Orthorhombic Mn6C2O from first principles

This crystal was derived from Ti6C2O (P42/mnm) by replacing Ti by Mn, then rearranging the C and O atoms into a pattern of space group Cmmm.

Our DFT code relaxed the cell in r2SCAN, with our DFT code's soft PAW datasets, plane waves to 500 eV, Gaussian smearing of 0.1 eV. That geometry also served for the hybrid HSE06 (our DFT code).

Computing times, on virtual CPUs of a shared AMD EPYC server
Method | k-points | One run
r2SCAN (our DFT code) | 7×7×4 | 2.8 min on 2 CPUs
r2SCAN (VASP) | 7×7×4 | not given
r2SCAN (our DFT code, second run) | 7×7×4 | 98 s on 2 CPUs
HSE06 (our DFT code) | 7×7×4 | 2.7 min on 16 CPUs
HSE12 (our DFT code) | 7×7×4 | 3.4 min on 16 CPUs
PBEsol+DMFT (w2dynamics) | 8×8×4 | not given
One run is the wall time to compute the 18-atom cell from scratch, at fixed geometry with those k-points, plus any analysis of its bands, orbitals and charges, which differs between methods. DMFT's k-points and times are for primitive cells, which can have fewer atoms, and one run covers its bands and all the iterations of its loop.

r2SCAN tends to overstate a metal's moments. The formation energy's elemental references include diamond-cubic C and antiferromagnetic fcc Mn. HSE06 tends to make a metal's bands too wide and its moments too large, so a GGA is often nearer to measurement. The density of states is a broadened average over interpolated bands, and can be 20% or more from the value at the Fermi level itself. The spins were started parallel, and another order may lie lower. The k-mesh alone can make changes of about 3% in the density of states, so its trend here is hardly resolved.

Property | Method and value
Formation energy (eV/atom) | r2SCAN gives −0.354
Spin moment per atom (μB) | r2SCAN gives 2.08, HSE06 gives 2.31
Volume per atom (Å³) | r2SCAN gives 11.25
Density of states within 0.4 eV of E_F (states/eV per atom) | r2SCAN gives 0.47, HSE06 gives 0.26

It has no band gap in r2SCAN, and the states at the Fermi level are mainly Mn d. It has none in HSE06 or HSE12 either. PBEsol in our DFT code disagrees on the density of states within 0.4 eV of E_F, giving 0.93 states/eV per atom. The machine-learned potential MACE-MPA-0 has no result, as it relaxes the crystal to another structure. Dynamical mean-field theory (PBEsol+DMFT in w2dynamics; U = 6.8 eV and J = 0.76 eV on Mn d; a static U of 8 eV on O p) describes the paramagnet at 600 K. Such results depend on U and J, and some true Mott insulators stay metals. The paramagnet is a bad metal, in which d electrons of Mn scatter too strongly to form quasiparticles, so it has no mass enhancement. It has unscreened d moments of up to 3.6 μB.

At 0 K, PBEsol in our DFT code finds it unstable, with imaginary vibration at the zone centre (down to 82i cm⁻¹).

data_Mn6C2O
_symmetry_space_group_name_H-M 'Cmmm'
_symmetry_Int_Tables_number 65
_cell_length_a 6.517
_cell_length_b 7.034
_cell_length_c 8.836
_cell_angle_alpha 90
_cell_angle_beta 90
_cell_angle_gamma 90
loop_
_atom_site_label
_atom_site_fract_x
_atom_site_fract_y
_atom_site_fract_z
C1 0 0 0
C2 0 0 0.3386
C3 0 0.5 0.5
O1 0 0.5 0.155
Mn1 0 0.2905 0.3365
Mn2 0.1957 0 0.1725
Mn3 0 0.2777 0
Mn4 0.2028 0 0.5